Crystal record: YAlCO (R-3m)

The starting structure is a calculated one from the Open Quantum Materials Database.

We optimised the atoms and lattice with plane-wave HSE06 in our DFT code, keeping the symmetry. For comparison we relaxed it with r2SCAN (our DFT code) and the machine-learned potential MACE-MPA-0.

Computing times, on virtual CPUs of a shared Intel Xeon server
Method | k-points | One run
HSE06 (our DFT code) | 9×9×9 | 1.8 min on 8 CPUs
HSE06 (VASP) | 5×5×5 | not given
r2SCAN (our DFT code) | 9×9×9 | 1.8 min on 1 CPU
r2SCAN+D3(BJ)-ATM (our DFT code) | 9×9×9 | 50 s on 1 CPU
HSEsol (our DFT code) | 5×5×5 | 1.8 min on 1 CPU
MACE-MPA-0 | n/a | under 1 s on 1 CPU
One run is the wall time to compute the 8-atom cell from scratch, at fixed geometry with those k-points, plus any analysis of its bands, orbitals and charges, which differs between methods. Semilocal runs correct the energies, forces and stresses of HSE06 (VASP) for a coarse k-mesh, and a single run's time leaves them out.

The formation energy's elemental references include diamond-cubic C.

Trigonal, R-3m (No. 166, hexagonal axes), with a = 3.452 Å, c = 30.854 Å
C 6c (0, 0, 0.1149)
O 6c (0, 0, 0.2994)
Al 6c (0, 0, 0.2405)
Y 3a (0, 0, 0), 3b (0, 0, 1/2)

Al has 3 C at 2.11 and 1 O at 1.82 Å.

Band gap (eV): HSE06 gives 1.27, r2SCAN gives 0.83
Formation energy (eV/atom): HSE06 gives −1.783, r2SCAN gives −1.885, MACE-MPA-0 gives −1.700
Volume per atom (Å³): HSE06 gives 13.27, r2SCAN gives 13.36, MACE-MPA-0 gives 13.58
Bulk modulus (GPa): MACE-MPA-0 gives 156
Harmonic-mean electron mass (m_e): r2SCAN gives 0.392
Harmonic-mean hole mass (m_e): r2SCAN gives 0.41

In HSE06 the gap is indirect; the valence edge is mainly C p. N12 typically makes a semiconductor's gap 0.9 eV too narrow. N12 in the program VASP disagrees on the band gap, giving 0.43 eV. Local-orbital LDA in the program CP2K disagrees on the band gap, giving 0.50 eV.

At 0 K, PBEsol in our DFT code finds no imaginary vibration at the zone centre, though MACE-MPA-0 finds it unstable, with imaginary vibration in a supercell of 32 atoms (down to 42i cm⁻¹).